Orthorhombic Sr3Hf2TiPt6 from first principles

This crystal was derived from SrHfPd2 (P4/mmm) by replacing Pd by Pt, then replacing 33.3% of the Hf by Ti in an ordered pattern.

The geometry is from r2SCAN (our DFT code, 500 eV cutoff) under symmetry constraints. Values from the hybrid HSE06 (our DFT code), PBEsol (our DFT code) and the machine-learned potential PET-OMat-S follow a separate relaxation.

Computing times, on virtual CPUs of a shared AMD EPYC server
Method | k-points | One run
r2SCAN (our DFT code) | 7×5×7 | 2.1 min on 1 CPU
r2SCAN (VASP) | 7×5×7 | not given
PBEsol (our DFT code) | 7×5×7 | 84 s on 1 CPU
OFR2 (VASP) | 7×5×7 | not given
r2SCAN+rVV10 (VASP) | 7×5×7 | not given
HSE06 (our DFT code) | 7×5×7 | 61 s on 16 CPUs
PET-OMat-S | n/a | under 1 s on 1 CPU
One run is the wall time to compute the 12-atom cell from scratch, at fixed geometry with those k-points, plus any analysis of its bands, orbitals and charges, which differs between methods.

HSE06 tends to make a metal's bands too wide and its moments too large, so a GGA is often nearer to measurement. The density of states is a broadened average over interpolated bands, and can be 20% or more from the value at the Fermi level itself.

Orthorhombic, Cmmm (No. 65), with a = 4.735 Å, b = 14.195 Å, c = 7.455 Å
Sr 2a (0, 0, 0), 4i (0, 0.3330, 0)
Pt 4l (0, 1/2, 0.309), 8n (0, 0.1610, 0.308)
Ti 2d (0, 0, 1/2)
Hf 4j (0, 0.3330, 1/2)

At 0 K, r2SCAN finds no imaginary vibration at the zone centre. Its r2SCAN energy of mixing from SrHfPt2 and SrTiPt2 in the P4/mmm structure is +4 meV/atom.

Property | r2SCAN | HSE06 | PBEsol | PET-OMat-S
Formation energy (eV/atom) | −0.949 | −0.957 | −0.844 | −0.881
Volume per atom (Å³) | 20.88 | 20.98 | 20.37 | 21.29
Bulk modulus (GPa) | n/a | n/a | 104 | 90
Density of states within 0.4 eV of E_F (states/eV per atom) | 0.56 | 0.47 | 0.59 | n/a
Shear modulus (GPa) | n/a | n/a | 40 | 33
Debye temperature from elasticity (K) | n/a | n/a | 218 | 201

It has no band gap in r2SCAN. It has none in HSE06 either.